Relaxed structures: SrThBr6

Biaxial strain was applied to SrThBr6 in the (0001) plane. Positive strain is tensile. The atoms and the rest of the lattice relaxed, so that the only stress is the imposed one.

SrThBr6 (R-3), -2% biaxial strain in the (0001) plane, relaxed in r2SCAN:
{"group": "R-3", "cell": {"a": 7.063, "c": 20.674}, "sites": [["Br", "18f", 0.0033, 0.6509, 0.9135], ["Sr", "3a", 0, 0, 0], ["Th", "3b", 0, 0, 0.5]]}

SrThBr6 (R-3), -2% biaxial strain in the (0001) plane, relaxed in PBEsol:
{"group": "R-3", "cell": {"a": 6.978, "c": 20.396}, "sites": [["Br", "18f", 0.006, 0.6508, 0.9136], ["Sr", "3a", 0, 0, 0], ["Th", "3b", 0, 0, 0.5]]}

SrThBr6 (R-3), -1% biaxial strain in the (0001) plane, relaxed in r2SCAN:
{"group": "R-3", "cell": {"a": 7.136, "c": 20.468}, "sites": [["Br", "18f", 0.0006, 0.6499, 0.9138], ["Sr", "3a", 0, 0, 0], ["Th", "3b", 0, 0, 0.5]]}

SrThBr6 (R-3), -1% biaxial strain in the (0001) plane, relaxed in PBEsol:
{"group": "R-3", "cell": {"a": 7.049, "c": 20.182}, "sites": [["Br", "18f", 0.0033, 0.3536, 0.914], ["Sr", "3a", 0, 0, 0], ["Th", "3b", 0, 0, 0.5]]}

SrThBr6 (R-3), +1% biaxial strain in the (0001) plane, relaxed in r2SCAN:
{"group": "R-3", "cell": {"a": 7.28, "c": 20.11}, "sites": [["Br", "18f", 0.0059, 0.3517, 0.0857], ["Sr", "3a", 0, 0, 0], ["Th", "3b", 0, 0, 0.5]]}

SrThBr6 (R-3), +1% biaxial strain in the (0001) plane, relaxed in PBEsol:
{"group": "R-3", "cell": {"a": 7.192, "c": 19.824}, "sites": [["Br", "18f", 0.0036, 0.3519, 0.0854], ["Sr", "3a", 0, 0, 0], ["Th", "3b", 0, 0, 0.5]]}

SrThBr6 (R-3), +2% biaxial strain in the (0001) plane, relaxed in r2SCAN:
{"group": "R-3", "cell": {"a": 7.352, "c": 19.953}, "sites": [["Br", "18f", 0.0092, 0.6856, 0.4188], ["Sr", "3a", 0, 0, 0], ["Th", "3b", 0, 0, 0.5]]}

SrThBr6 (R-3), +2% biaxial strain in the (0001) plane, relaxed in PBEsol:
{"group": "R-3", "cell": {"a": 7.263, "c": 19.666}, "sites": [["Br", "18f", 0.0075, 0.3526, 0.0852], ["Sr", "3a", 0, 0, 0], ["Th", "3b", 0, 0, 0.5]]}

SrThBr6 (R-3), +2% biaxial strain in the (0001) plane, other dimensions held, relaxed in r2SCAN:
{"group": "R-3", "cell": {"a": 7.352, "c": 20.281}, "sites": [["Br", "18f", 0.0051, 0.6846, 0.4193], ["Sr", "3a", 0, 0, 0], ["Th", "3b", 0, 0, 0.5]]}

SrThBr6 (R-3), +2% biaxial strain in the (0001) plane, other dimensions held, relaxed in PBEsol:
{"group": "R-3", "cell": {"a": 7.263, "c": 19.993}, "sites": [["Br", "18f", 0.0073, 0.3226, 0.4191], ["Sr", "3a", 0, 0, 0], ["Th", "3b", 0, 0, 0.5]]}
